Relaxed structures: MgCuAl

In MgCuAl, a fraction x of the Cu atoms was replaced by Ag. Every composition used one cell of 12 atoms with 4 of these sites, and the atoms and the lattice relaxed.

MgCuAl (Imma), relaxed in optB86b-vdW (VASP):
{"group": "Imma", "cell": {"a": 5.159, "b": 5.242, "c": 6.986}, "sites": [["Al", "4a", 0, 0, 0], ["Cu", "4d", 0.25, 0.25, 0.75], ["Mg", "4e", 0, 0.25, 0.3822]]}

MgCuAl (Imma), relaxed in GAM (VASP):
{"group": "Imma", "cell": {"a": 5.147, "b": 5.202, "c": 7.101}, "sites": [["Al", "4a", 0, 0, 0], ["Cu", "4d", 0.25, 0.25, 0.75], ["Mg", "4e", 0, 0.25, 0.3769]]}

MgCuAl (Imma), relaxed in r2SCAN+rVV10 (our DFT code):
{"group": "Imma", "cell": {"a": 5.119, "b": 5.2, "c": 6.971}, "sites": [["Al", "4a", 0, 0, 0], ["Cu", "4d", 0.25, 0.25, 0.75], ["Mg", "4e", 0, 0.25, 0.3816]]}

Mg4Cu3AgAl4 (P2/m), relaxed in PBEsol (our DFT code):
{"group": "P2/m", "cell": {"a": 5.216, "b": 5.248, "c": 7.059, "beta": 91.03}, "sites": [["Ag", "1e", 0.5, 0.5, 0], ["Al", "4o", 0.2401, 0.2481, 0.257], ["Cu", "1b", 0, 0.5, 0], ["Cu", "1c", 0, 0, 0.5], ["Cu", "1g", 0.5, 0, 0.5], ["Mg", "2m", 0.2509, 0, 0.8664], ["Mg", "2n", 0.2512, 0.5, 0.6283]]}

Mg4Cu3AgAl4 (P2/m), relaxed in r2SCAN+rVV10 (our DFT code):
{"group": "P2/m", "cell": {"a": 5.211, "b": 5.23, "c": 7.076, "beta": 91.03}, "sites": [["Ag", "1e", 0.5, 0.5, 0], ["Al", "4o", 0.2397, 0.2481, 0.257], ["Cu", "1b", 0, 0.5, 0], ["Cu", "1c", 0, 0, 0.5], ["Cu", "1g", 0.5, 0, 0.5], ["Mg", "2m", 0.2508, 0, 0.8673], ["Mg", "2n", 0.2513, 0.5, 0.6274]]}

Mg2CuAgAl2 (C2/m), relaxed in r2SCAN (our DFT code):
{"group": "C2/m", "cell": {"a": 8.793, "b": 5.266, "c": 5.304, "beta": 124.86}, "sites": [["Ag", "2d", 0, 0.5, 0.5], ["Al", "4e", 0.25, 0.25, 0], ["Cu", "2b", 0, 0.5, 0], ["Mg", "4i", 0.1271, 0, 0.3756]]}

Mg2CuAgAl2 (C2/m), relaxed in PBEsol (our DFT code):
{"group": "C2/m", "cell": {"a": 8.751, "b": 5.269, "c": 5.295, "beta": 124.92}, "sites": [["Ag", "2d", 0, 0.5, 0.5], ["Al", "4e", 0.25, 0.25, 0], ["Cu", "2b", 0, 0.5, 0], ["Mg", "4i", 0.1282, 0, 0.3773]]}

Mg2CuAgAl2 (C2/m), relaxed in optB86b-vdW (VASP):
{"group": "C2/m", "cell": {"a": 8.793, "b": 5.287, "c": 5.329, "beta": 124.96}, "sites": [["Ag", "2d", 0, 0.5, 0.5], ["Al", "4e", 0.25, 0.25, 0], ["Cu", "2b", 0, 0.5, 0], ["Mg", "4i", 0.1278, 0, 0.3767]]}

Mg2CuAgAl2 (C2/m), relaxed in GAM (VASP):
{"group": "C2/m", "cell": {"a": 8.888, "b": 5.268, "c": 5.321, "beta": 124.4}, "sites": [["Ag", "2d", 0, 0.5, 0.5], ["Al", "4e", 0.25, 0.25, 0], ["Cu", "2b", 0, 0.5, 0], ["Mg", "4i", 0.1228, 0, 0.3702]]}

Mg2CuAgAl2 (C2/m), relaxed in r2SCAN+rVV10 (our DFT code):
{"group": "C2/m", "cell": {"a": 8.768, "b": 5.255, "c": 5.287, "beta": 124.82}, "sites": [["Ag", "2d", 0, 0.5, 0.5], ["Al", "4e", 0.25, 0.25, 0], ["Cu", "2b", 0, 0.5, 0], ["Mg", "4i", 0.1273, 0, 0.3761]]}

Mg2CuAgAl2 (C2/m), relaxed in HSE06 (our DFT code):
{"group": "C2/m", "cell": {"a": 8.856, "b": 5.299, "c": 5.355, "beta": 125.13}, "sites": [["Ag", "2d", 0, 0.5, 0.5], ["Al", "4e", 0.25, 0.25, 0], ["Cu", "2b", 0, 0.5, 0], ["Mg", "4i", 0.1269, 0, 0.3754]]}

Mg2CuAgAl2 (C2/m), relaxed in HISS (our DFT code):
{"group": "C2/m", "cell": {"a": 8.862, "b": 5.284, "c": 5.348, "beta": 125.09}, "sites": [["Ag", "2d", 0, 0.5, 0.5], ["Al", "4e", 0.25, 0.25, 0], ["Cu", "2b", 0, 0.5, 0], ["Mg", "4i", 0.1263, 0, 0.3746]]}

Mg2CuAgAl2 (C2/m), relaxed in AM05 (SIESTA):
{"group": "C2/m", "cell": {"a": 8.807, "b": 5.256, "c": 5.303, "beta": 124.8}, "sites": [["Ag", "2d", 0, 0.5, 0.5], ["Al", "4e", 0.25, 0.25, 0], ["Cu", "2b", 0, 0.5, 0], ["Mg", "4i", 0.1275, 0, 0.3762]]}

Mg4CuAg3Al4 (P2/m), relaxed in PBEsol (our DFT code):
{"group": "P2/m", "cell": {"a": 5.402, "b": 5.3, "c": 7.246, "beta": 91.21}, "sites": [["Ag", "1b", 0, 0.5, 0], ["Ag", "1c", 0, 0, 0.5], ["Ag", "1e", 0.5, 0.5, 0], ["Al", "4o", 0.2621, 0.2484, 0.2575], ["Cu", "1g", 0.5, 0, 0.5], ["Mg", "2m", 0.2486, 0, 0.8701], ["Mg", "2n", 0.2494, 0.5, 0.6257]]}

Mg4CuAg3Al4 (P2/m), relaxed in r2SCAN+rVV10 (our DFT code):
{"group": "P2/m", "cell": {"a": 5.396, "b": 5.287, "c": 7.274, "beta": 91.16}, "sites": [["Ag", "1b", 0, 0.5, 0], ["Ag", "1c", 0, 0, 0.5], ["Ag", "1e", 0.5, 0.5, 0], ["Al", "4o", 0.2623, 0.2484, 0.2575], ["Cu", "1g", 0.5, 0, 0.5], ["Mg", "2m", 0.2486, 0, 0.8711], ["Mg", "2n", 0.2498, 0.5, 0.6246]]}

MgAgAl (Imma), relaxed in r2SCAN (our DFT code):
{"group": "Imma", "cell": {"a": 5.325, "b": 5.5, "c": 7.396}, "sites": [["Ag", "4b", 0, 0, 0.5], ["Al", "4d", 0.25, 0.25, 0.75], ["Mg", "4e", 0, 0.25, 0.1249]]}

MgAgAl (Imma), relaxed in PBEsol (our DFT code):
{"group": "Imma", "cell": {"a": 5.325, "b": 5.486, "c": 7.344}, "sites": [["Ag", "4b", 0, 0, 0.5], ["Al", "4d", 0.25, 0.25, 0.75], ["Mg", "4e", 0, 0.25, 0.1262]]}

MgAgAl (Imma), relaxed in r2SCAN+rVV10 (our DFT code):
{"group": "Imma", "cell": {"a": 5.315, "b": 5.483, "c": 7.371}, "sites": [["Ag", "4b", 0, 0, 0.5], ["Al", "4d", 0.25, 0.25, 0.75], ["Mg", "4e", 0, 0.25, 0.1252]]}

MgAgAl (Imma), relaxed in HSE06 (our DFT code):
{"group": "Imma", "cell": {"a": 5.355, "b": 5.544, "c": 7.408}, "sites": [["Ag", "4b", 0, 0, 0.5], ["Al", "4d", 0.25, 0.25, 0.75], ["Mg", "4e", 0, 0.25, 0.1247]]}

MgAgAl (Imma), relaxed in HISS (our DFT code):
{"group": "Imma", "cell": {"a": 5.345, "b": 5.538, "c": 7.419}, "sites": [["Ag", "4b", 0, 0, 0.5], ["Al", "4d", 0.25, 0.25, 0.75], ["Mg", "4e", 0, 0.25, 0.1242]]}
